Relaxed structures: SrCo2As2

The amount of Si in SrCo2As2 was varied, by putting it in place of one As atom in cells of 25 and 10 atoms. In each cell the atoms and the lattice relaxed.

SrCo2As2 (I4/mmm), spin-polarized, relaxed in PBE (VASP):
{"group": "I4/mmm", "cell": {"a": 3.978, "c": 11.607}, "sites": [["As", "4e", 0, 0, 0.3545], ["Co", "4d", 0, 0.5, 0.25], ["Sr", "2a", 0, 0, 0]]}

Si substituting for As in SrCo2As2 (I4/mmm), 10% Si, spin-polarized, relaxed in PBE (VASP):
{"group": "I4", "cell": {"a": 8.928, "c": 11.415}, "sites": [["As", "2a", 0, 0, 0.0378], ["As", "8c", 0.0991, 0.2981, 0.2548], ["As", "8c", 0.0992, 0.2989, 0.547], ["Co", "4b", 0, 0.5, 0.1513], ["Co", "8c", 0.0994, 0.8017, 0.1473], ["Co", "8c", 0.0997, 0.8013, 0.6539], ["Si", "2a", 0, 0, 0.7474], ["Sr", "2a", 0, 0, 0.4019], ["Sr", "8c", 0.0999, 0.3006, 0.8996]]}

Si substituting for As in SrCo2As2 (I4/mmm), 25% Si, spin-polarized, relaxed in PBE (VASP):
10
Lattice="4.036 4.036 0 4.0521 -4.0521 0 -2.018 -2.018 -5.4306" pbc="T T T"
Sr 2.026 -2.026 -5.417
As 4.044 -0.008 -3.931
As 0 0 -3.814
Co 4.035 -2.011 -2.696
Co 2.041 -0.018 -2.696
Co 6.047 0.001 -2.696
Co 4.054 1.995 -2.696
Si 2.026 -2.026 -1.658
As 2.018 2.018 -1.546
Sr 0 0 -0.005

Si substituting for As in SrCo2As2 (I4/mmm), 25% Si, spin-polarized, relaxed in r2SCAN (VASP):
10
Lattice="4.0298 4.0298 0 4.027 -4.027 0 -2.0149 -2.0149 -5.4132" pbc="T T T"
Sr 2.014 -2.014 -5.396
As 4.028 0.001 -3.881
As 0 0 -3.779
Co 4.013 -1.999 -2.689
Co 2.028 -0.014 -2.689
Co 6.029 0.017 -2.689
Co 4.044 2.002 -2.689
Si 2.014 -2.014 -1.684
As 2.015 2.015 -1.569
Sr 0 0 -0.002
